Ta2ZrMoC4 (Pmmm)

Ta2ZrMoC4 was built from Ti2ZrMoC4 (Pmmm; itself made from HfZrC2 by substitution) by replacing Ti by Ta.

r2SCAN: meta-GGA DFT (our DFT code), gave the structure
HSE06: hybrid DFT (our DFT code), at the r2SCAN geometry
PBEsol: plane-wave DFT (our DFT code), relaxed for itself

Computing times, on virtual CPUs of a shared Intel Xeon server
Method | k-points | One run
r2SCAN (our DFT code) | 13×9×6 | 93 s on 1 CPU
r2SCAN (GPAW) | 13×9×6 | not given
PBEsol (our DFT code) | 13×9×6 | 63 s on 1 CPU
r2SCAN+SOC (our DFT code) | 13×9×6 | 1.9 min on 2 CPUs
HSE06 (our DFT code) | 11×7×5 | 73 s on 4 CPUs
HISS (our DFT code) | 11×7×5 | 81 s on 4 CPUs
PBEsol+DMFT (w2dynamics) | 12×8×6 | not given
One run is the wall time to compute the 8-atom cell from scratch, at fixed geometry with those k-points, plus any analysis of its bands, orbitals and charges, which differs between methods. DMFT's k-points and times are for primitive cells, which can have fewer atoms, and one run covers its bands and all the iterations of its loop.

A machine-learned potential finds that this structure, once disturbed, distorts and gains at least 8 meV per atom. The formation energy's elemental references include diamond-cubic C. HSE06 tends to make a metal's bands too wide and its moments too large, so a GGA is often nearer to measurement. The density of states is a broadened average over interpolated bands, and can be 20% or more from the value at the Fermi level itself.

The crystal is orthorhombic (Pmmm). Its primitive cell in JSON:
{"lattice_angstrom": [[3.17, 0.0, 0.0], [0.0, 4.5032, 0.0], [0.0, 0.0, 6.351]], "species": ["C", "C", "C", "C", "Ta", "Ta", "Zr", "Mo"], "fractional": [[0.0, 0.5, 0.7423], [0.5, 0.0, 0.0], [0.0, 0.5, 0.2577], [0.5, 0.0, 0.5], [0.0, 0.0, 0.7421], [0.0, 0.0, 0.2579], [0.5, 0.5, 0.0], [0.5, 0.5, 0.5]]}

At 0 K, PBEsol finds no imaginary vibration at the zone centre, though the machine-learned potential PET-OMat-S finds it unstable, with imaginary vibration in a supercell of 32 atoms (down to 127i cm⁻¹).

Property | r2SCAN | HSE06 | PBEsol
Formation energy (eV/atom) | −0.625 | n/a | −0.572
Volume per atom (Å³) | 11.33 | n/a | 11.11
Bulk modulus (GPa) | n/a | n/a | 318
Density of states at E_F (states/eV per atom) | 0.34 | 0.27 | 0.35
Shear modulus (GPa) | n/a | n/a | 209

It has no band gap in r2SCAN, and the states at the Fermi level are mainly Mo d and Ta d. It has none in HSE06 or HISS either. Dynamical mean-field theory (PBEsol+DMFT in w2dynamics; U = 3.2 eV and J = 0.53 eV on Mo d) describes the paramagnet at 600 K. Such results depend on U and J. The paramagnet is a Fermi liquid. It has a mass enhancement of 1.1 and no large unscreened d moment.